Computed properties of FeNiHfTiO6 (R3)

FeNiHfTiO6 was built from FeNiTi2O6 (R3; itself made from NiTiO3 by substitution) by replacing 50% of the Ti by Hf in an ordered pattern.

PBEsol: plane-wave DFT (VASP), gave the structure
CHGNet 0.3.0: machine-learned potential, relaxed for itself
PBE: plane-wave DFT (Quantum ESPRESSO), at the PBEsol geometry

Computing times, on virtual CPUs of a shared server
Method | k-points | One run
PBEsol (VASP) | 8×8×8 | not given
PBE (Quantum ESPRESSO) | 8×8×8 | 5.3 min on 12 CPUs
CHGNet 0.3.0 | n/a | under 1 s on 1 CPU
One run is the wall time to compute the 10-atom cell from scratch, at fixed geometry with those k-points, plus any analysis of its bands, orbitals and charges, which differs between methods.

PBEsol often misses the gap of magnetic compounds like this one. Bulk FeNiHfTiO6 was computed with parallel spins. At its relaxed geometry under PBEsol, one antiparallel start ends about 35 meV per magnetic atom higher, and no other order was tried.

data_FeNiHfTiO6
_symmetry_space_group_name_H-M 'R3'
_symmetry_Int_Tables_number 146
_cell_length_a 5.162
_cell_length_b 5.162
_cell_length_c 13.78
_cell_angle_alpha 90
_cell_angle_beta 90
_cell_angle_gamma 120
loop_
_atom_site_label
_atom_site_fract_x
_atom_site_fract_y
_atom_site_fract_z
O1 0.3238 0.0222 0.2476
O2 0.6626 0.0323 0.0841
Hf1 0 0 0.1462
Ti1 0 0 0.854
Fe1 0 0 0.3543
Ni1 0 0 0.6505

Property | Method and value
Formation energy (eV/atom) | PBEsol gives −2.304
Spin moment per atom (μB) | PBEsol gives 0.60, PBE gives 0.44
Volume per atom (Å³) | PBEsol gives 10.60, CHGNet 0.3.0 gives 11.28
Bulk modulus (GPa) | CHGNet 0.3.0 gives 129

It has no band gap in PBEsol, and the states at the Fermi level are mainly Fe d and Ni d.

At 0 K, CHGNet 0.3.0 finds no imaginary vibration in a supercell of 80 atoms.